Relaxed structures: GaN

Biaxial strain was applied to GaN in the (11-20) plane. Positive strain is tensile. The atoms and the rest of the lattice relaxed, so that the only stress is the imposed one.

GaN (P63mc), relaxed in PBE+D3 (VASP):
{"group": "P6_3mc", "cell": {"a": 3.2, "c": 5.221}, "sites": [["Ga", "2b", "1/3", "2/3", 0.9994], ["N", "2b", "1/3", "2/3", 0.3756]]}

GaN (P63mc), -1.6% biaxial strain in the (11-20) plane, relaxed in PBEsol (Quantum ESPRESSO) (doubtful):
{"group": "Cmc2_1", "cell": {"a": 3.218, "b": 5.425, "c": 5.103}, "sites": [["Ga", "4a", 0, 0.3325, 0.002], ["N", "4a", 0, 0.3304, 0.623]]}

GaN (P63mc), -1.6% biaxial strain in the (11-20) plane, relaxed in PBE+D3 (VASP):
{"group": "Cmc2_1", "cell": {"a": 3.233, "b": 5.453, "c": 5.137}, "sites": [["Ga", "4a", 0, 0.3327, 0.0017], ["N", "4a", 0, 0.3304, 0.6233]]}

GaN (P63mc), -0.8% biaxial strain in the (11-20) plane, relaxed in PBEsol (Quantum ESPRESSO) (doubtful):
{"group": "Cmc2_1", "cell": {"a": 3.2, "b": 5.469, "c": 5.144}, "sites": [["Ga", "4a", 0, 0.3329, 0.0014], ["N", "4a", 0, 0.3319, 0.6236]]}

GaN (P63mc), -0.8% biaxial strain in the (11-20) plane, relaxed in PBE+D3 (VASP):
{"group": "Cmc2_1", "cell": {"a": 3.216, "b": 5.498, "c": 5.179}, "sites": [["Ga", "4a", 0, 0.333, 0.0011], ["N", "4a", 0, 0.3319, 0.6239]]}

GaN (P63mc), +0.8% biaxial strain in the (11-20) plane, relaxed in PBE+D3 (VASP):
{"group": "Cmc2_1", "cell": {"a": 3.185, "b": 5.586, "c": 5.262}, "sites": [["Ga", "4a", 0, 0.3336, 0.5001], ["N", "4a", 0, 0.3346, 0.1249]]}

GaN (P63mc), +1.6% biaxial strain in the (11-20) plane, relaxed in PBE+D3 (VASP):
{"group": "Cmc2_1", "cell": {"a": 3.171, "b": 5.631, "c": 5.304}, "sites": [["Ga", "4a", 0, 0.3339, 0.4998], ["N", "4a", 0, 0.3357, 0.1252]]}

GaN (P63mc), +1.6% biaxial strain in the (11-20) plane, other dimensions held, relaxed in PBEsol (Quantum ESPRESSO) (doubtful):
{"group": "Cmc2_1", "cell": {"a": 3.183, "b": 5.601, "c": 5.269}, "sites": [["Ga", "4a", 0, 0.3337, 0.5003], ["N", "4a", 0, 0.3348, 0.1247]]}

GaN (P63mc), +1.6% biaxial strain in the (11-20) plane, other dimensions held, relaxed in PBE+D3 (VASP):
{"group": "Cmc2_1", "cell": {"a": 3.2, "b": 5.631, "c": 5.304}, "sites": [["Ga", "4a", 0, 0.3337, 0.5001], ["N", "4a", 0, 0.3348, 0.1249]]}
